Orthorhombic LiYMnO4 from first principles

The starting structure is that of LiYGeO4 (Pnma), with Ge replaced by Mn.

VASP relaxed the atoms and the lattice in PBE+U, with PBE PAW potentials (Li_sv, O, Mn_pv, Y_sv), a 520 eV cutoff, Gaussian smearing of 0.05 eV, U = 3.9 eV on Mn d and 2×4×5 k-points along the computed cell's own vectors. r2SCAN was run once at that geometry, with no U, from the same starting spins. The spins are collinear and spin–orbit coupling is left out, so no moment has an orbital part. An atom's moment is the part within a sphere round it, so the atoms' moments needn't add up to the cell's. In a test, such moments on V to Ni lay typically 0.2 to 0.4 μB from measured ordered moments. In a test, a search of spin orders like the one below ended with antiparallel spins for three in four known antiferromagnets, and with parallel ones for seven in eight ferromagnets.

Computing times, on virtual CPUs of a shared Intel Xeon server
Method | k-points | Work | Runs | Total CPU time
PBE+U (VASP) | 2×4×5 | 1 cell of 28 atoms, relaxed | 6 | 4.9 h
r2SCAN (VASP) | 2×4×5 | 1 cell of 28 atoms, fixed geometry | 1 | 93 min
A total includes any relaxation, mostly from another method's geometry, and further runs for band edges, spin states, other properties or references, whose cells and meshes can differ.

A machine-learned potential finds that the relaxed structure, once disturbed, distorts and gains about 165 meV per atom or more. The PBE+U formation energy is against the pure elements, each relaxed by the same method but with no U on Mn. It includes the fitted corrections of Wang et al. (2021) that the Materials Project uses: −0.687 eV for each O and −1.668 eV for each Mn. In a test on known compounds, such values lay typically 0.05 eV per atom from measured enthalpies, and over 0.18 in one case of ten. It doesn't show whether the crystal is stable against other compounds.

The crystal is orthorhombic (Pnma). Its 28-atom cell in extended XYZ format, in Å:
28
Lattice="11.2976 0 0 0 6.1956 0 0 0 5.2046" pbc="T T T"
Li 5.649 3.098 2.602
Li 0 3.098 0
Li 5.649 0 2.602
Li 0 0 0
O 1.806 3.305 3.627
O 9.492 2.89 1.577
O 3.843 2.89 1.025
O 9.492 0.208 1.577
O 7.454 3.305 4.18
O 1.806 5.988 3.627
O 7.454 5.988 4.18
O 3.843 0.208 1.025
O 5.045 4.647 3.911
O 6.253 1.549 1.294
O 0.604 1.549 1.309
O 10.694 4.647 3.896
O 1.22 4.647 1.086
O 10.078 1.549 4.118
O 4.429 1.549 3.689
O 6.869 4.647 1.516
Mn 0.879 4.647 2.838
Mn 10.418 1.549 2.367
Mn 4.769 1.549 0.236
Mn 6.528 4.647 4.969
Y 3.095 4.647 5.007
Y 8.203 1.549 0.197
Y 2.554 1.549 2.405
Y 8.743 4.647 2.8

Spin moments in μB, in the same order of atoms:
PBE+U: 0.00 0.00 0.00 0.00 −0.04 −0.04 −0.04 −0.04 −0.04 −0.04 −0.04 −0.04 0.02 0.02 0.02 0.02 −0.01 −0.01 −0.01 −0.01 2.94 2.94 2.94 2.94 0.04 0.04 0.04 0.04
r2SCAN: 0.00 0.00 0.00 0.00 0.02 0.02 0.02 0.02 0.02 0.02 0.02 0.02 0.08 0.08 0.08 0.08 0.06 0.06 0.06 0.06 2.67 2.67 2.67 2.67 0.04 0.04 0.04 0.04

Property | Method and value
Net spin moment of the 28-atom cell | PBE+U gives 12.00 μB, r2SCAN gives 12.00 μB
Formation energy | PBE+U gives −2.589 eV/atom
Volume | PBE+U gives 13.01 Å³ per atom

In PBE+U the state given has parallel spins, and a gap at the computed k-points. Its spins started with sizes of 5 μB on Mn. The crystal was first relaxed from a start with parallel spins, and two other patterns of signs were then tried at that geometry. The first state is the one given. The nearest other had antiparallel spins that cancel, and lay 6 meV per atom of Mn above it. So small a difference leaves the true order open. The relaxation kept the symmetry of the atoms and their starting spins. Any distortions of under 0.02 Å were then averaged out.